Relaxed structures: Ti3SnO8

A uniaxial stress strained Ti3SnO8 along [100]. Positive strain is tensile. Indices refer to the conventional cell of the ordered crystal (P2). The atoms and the rest of the lattice relaxed, so that the only stress is the imposed one.

Ti3SnO8 (P2), relaxed in r2SCAN (VASP):
{"group": "P2", "cell": {"a": 4.604, "b": 5.594, "c": 4.983, "beta": 90.5}, "sites": [["O", "2e", 0.2307, 0.8802, 0.3261], ["O", "2e", 0.2347, 0.1162, 0.8453], ["O", "2e", 0.2679, 0.6197, 0.8253], ["O", "2e", 0.2812, 0.3959, 0.3231], ["Sn", "1b", 0, 0.1673, 0.5], ["Ti", "1a", 0, 0.8145, 0], ["Ti", "1c", 0.5, 0.3274, 0], ["Ti", "1d", 0.5, 0.6667, 0.5]]}

Ti3SnO8 (P2), -0.75% uniaxial strain along [100], relaxed in r2SCAN (VASP):
{"group": "P2", "cell": {"a": 4.57, "b": 5.611, "c": 4.995, "beta": 90.49}, "sites": [["O", "2e", 0.2314, 0.88, 0.3262], ["O", "2e", 0.2353, 0.1164, 0.8454], ["O", "2e", 0.2675, 0.62, 0.8255], ["O", "2e", 0.2804, 0.3957, 0.3232], ["Sn", "1b", 0, 0.166, 0.5], ["Ti", "1a", 0, 0.8158, 0], ["Ti", "1c", 0.5, 0.3286, 0], ["Ti", "1d", 0.5, 0.6654, 0.5]]}

Ti3SnO8 (P2), -0.75% uniaxial strain along [100], relaxed in PBEsol (VASP):
{"group": "P2", "cell": {"a": 4.566, "b": 5.603, "c": 4.977, "beta": 90.54}, "sites": [["O", "2e", 0.2315, 0.8797, 0.3251], ["O", "2e", 0.2359, 0.1156, 0.8471], ["O", "2e", 0.2677, 0.6199, 0.8246], ["O", "2e", 0.2809, 0.3974, 0.3223], ["Sn", "1b", 0, 0.1672, 0.5], ["Ti", "1a", 0, 0.8132, 0], ["Ti", "1c", 0.5, 0.3278, 0], ["Ti", "1d", 0.5, 0.6666, 0.5]]}

Ti3SnO8 (P2), +0.75% uniaxial strain along [100], relaxed in r2SCAN (VASP):
{"group": "P2", "cell": {"a": 4.639, "b": 5.576, "c": 4.971, "beta": 90.51}, "sites": [["O", "2e", 0.2299, 0.8804, 0.3261], ["O", "2e", 0.2342, 0.116, 0.8453], ["O", "2e", 0.2684, 0.6195, 0.8251], ["O", "2e", 0.282, 0.396, 0.323], ["Sn", "1b", 0, 0.1687, 0.5], ["Ti", "1a", 0, 0.8131, 0], ["Ti", "1c", 0.5, 0.3262, 0], ["Ti", "1d", 0.5, 0.668, 0.5]]}

Ti3SnO8 (P2), +0.75% uniaxial strain along [100], relaxed in PBEsol (VASP):
{"group": "P2", "cell": {"a": 4.635, "b": 5.567, "c": 4.953, "beta": 90.56}, "sites": [["O", "2e", 0.2299, 0.8802, 0.3249], ["O", "2e", 0.2347, 0.1151, 0.847], ["O", "2e", 0.2687, 0.6194, 0.8241], ["O", "2e", 0.2826, 0.3977, 0.3222], ["Sn", "1b", 0, 0.17, 0.5], ["Ti", "1a", 0, 0.8104, 0], ["Ti", "1c", 0.5, 0.3254, 0], ["Ti", "1d", 0.5, 0.6694, 0.5]]}

Ti3SnO8 (P2), +1.5% uniaxial strain along [100], relaxed in r2SCAN (VASP):
{"group": "P2", "cell": {"a": 4.673, "b": 5.559, "c": 4.96, "beta": 90.51}, "sites": [["O", "2e", 0.2292, 0.8806, 0.326], ["O", "2e", 0.2336, 0.1158, 0.8452], ["O", "2e", 0.2689, 0.6193, 0.8249], ["O", "2e", 0.2828, 0.3961, 0.323], ["Sn", "1b", 0, 0.17, 0.5], ["Ti", "1a", 0, 0.8119, 0], ["Ti", "1c", 0.5, 0.3251, 0], ["Ti", "1d", 0.5, 0.6693, 0.5]]}

Ti3SnO8 (P2), +1.5% uniaxial strain along [100], relaxed in PBEsol (VASP):
{"group": "P2", "cell": {"a": 4.669, "b": 5.55, "c": 4.941, "beta": 90.56}, "sites": [["O", "2e", 0.2292, 0.8804, 0.3248], ["O", "2e", 0.2342, 0.1149, 0.8469], ["O", "2e", 0.2691, 0.6191, 0.8239], ["O", "2e", 0.2834, 0.3978, 0.3221], ["Sn", "1b", 0, 0.1714, 0.5], ["Ti", "1a", 0, 0.809, 0], ["Ti", "1c", 0.5, 0.3242, 0], ["Ti", "1d", 0.5, 0.6708, 0.5]]}

Ti3SnO8 (P2), +1.5% uniaxial strain along [100], other dimensions held, relaxed in r2SCAN (VASP):
{"group": "P2", "cell": {"a": 4.673, "b": 5.597, "c": 4.986, "beta": 90.45}, "sites": [["O", "2e", 0.2289, 0.8794, 0.3262], ["O", "2e", 0.2335, 0.1174, 0.8452], ["O", "2e", 0.2691, 0.6208, 0.8255], ["O", "2e", 0.2832, 0.3952, 0.3235], ["Sn", "1b", 0, 0.1684, 0.5], ["Ti", "1a", 0, 0.8127, 0], ["Ti", "1c", 0.5, 0.3255, 0], ["Ti", "1d", 0.5, 0.6677, 0.5]]}

Ti3SnO8 (P2), +1.5% uniaxial strain along [100], other dimensions held, relaxed in PBEsol (VASP):
{"group": "P2", "cell": {"a": 4.669, "b": 5.584, "c": 4.965, "beta": 90.56}, "sites": [["O", "2e", 0.2289, 0.8792, 0.3251], ["O", "2e", 0.2341, 0.1165, 0.847], ["O", "2e", 0.2694, 0.6206, 0.8244], ["O", "2e", 0.2839, 0.3969, 0.3225], ["Sn", "1b", 0, 0.1699, 0.5], ["Ti", "1a", 0, 0.8098, 0], ["Ti", "1c", 0.5, 0.3248, 0], ["Ti", "1d", 0.5, 0.6691, 0.5]]}
